Monoclinic CaSiGeO5 from first principles

This crystal was built from CaGe2O5 (C2/c) by replacing 50% of the Ge by Si in an ordered pattern.

Method
We optimised the atoms and lattice with plane-wave r2SCAN in our DFT code, keeping the symmetry. We then ran the hybrid HSE06 (our DFT code) on the result. For comparison we relaxed it with PBEsol (our DFT code).

Computing times, on virtual CPUs of a shared AMD EPYC server
Method | k-points | One run
r2SCAN (our DFT code) | 5×5×4 | 72 s on 1 CPU
PBEsol (our DFT code) | 5×5×4 | 49 s on 1 CPU
TM (VASP) | 5×5×4 | not given
r2SCAN+rVV10 (our DFT code) | 5×5×4 | 48 s on 1 CPU
HISS (our DFT code) | 3×3×2 | 74 s on 1 CPU
HSE06 (our DFT code) | 3×3×2 | 58 s on 1 CPU
HSE06+BSE (VASP) | 4×4×4 | not given
One run is the wall time to compute the 16-atom cell from scratch, at fixed geometry with those k-points, plus any analysis of its bands, orbitals and charges, which differs between methods. The time of a method with +BSE in its name includes its semilocal bands and screening, but not the run whose gap it borrows.

Structure
data_CaSiGeO5
_symmetry_space_group_name_H-M 'C2/c'
_symmetry_Int_Tables_number 15
_cell_length_a 6.482
_cell_length_b 8.606
_cell_length_c 6.768
_cell_angle_alpha 90
_cell_angle_beta 113.53
_cell_angle_gamma 90
loop_
_atom_site_label
_atom_site_fract_x
_atom_site_fract_y
_atom_site_fract_z
O1 0 0.0714 0.75
O2 0.1015 0.2063 0.1122
O3 0.3113 0.067 0.5852
Ca1 0 0.6675 0.25
Ge1 0 0 0
Si1 0 0.3157 0.25

Ca has 7 O at 2.25 to 2.52 Å; Si has 4 O at 1.63 to 1.64 Å; Ge has 6 O at 1.80 to 1.95 Å.

Properties
Band gap (eV): r2SCAN gives 4.55, HSE06 gives 5.72, PBEsol gives 3.72
Formation energy (eV/atom): r2SCAN gives −2.742, PBEsol gives −2.602
Volume per atom (Å³): r2SCAN gives 10.82, PBEsol gives 10.85
Mean static permittivity: r2SCAN gives 10.6, PBEsol gives 11.5
Bulk modulus (GPa): PBEsol gives 145
Harmonic-mean electron mass (m_e): r2SCAN gives 0.469, PBEsol gives 0.459

In r2SCAN the gap is indirect; the valence edge is mainly O p; the conduction edge is mainly Ge s and O s. Excitons were added by the Bethe-Salpeter equation (HSE06+BSE, in VASP), on PBEsol bands moved rigidly to the gap of HSE06. The equation's k-mesh and limited bands can put its refractive index 5% off, or 10% near the absorption edge. HSE06's gap is often 1 to 3 eV too narrow in a wide-gap crystal, and about 1 eV in a thin film, which puts the excitons too low by as much, and an index up to 15% too high. In HSE06+BSE, the mean refractive index at 589 nm is 1.88.

Stability
At 0 K, r2SCAN finds no imaginary vibration at the zone centre. Its r2SCAN energy of mixing from CaGe2O5 and CaSi2O5 in the C2/c structure is −41 meV/atom.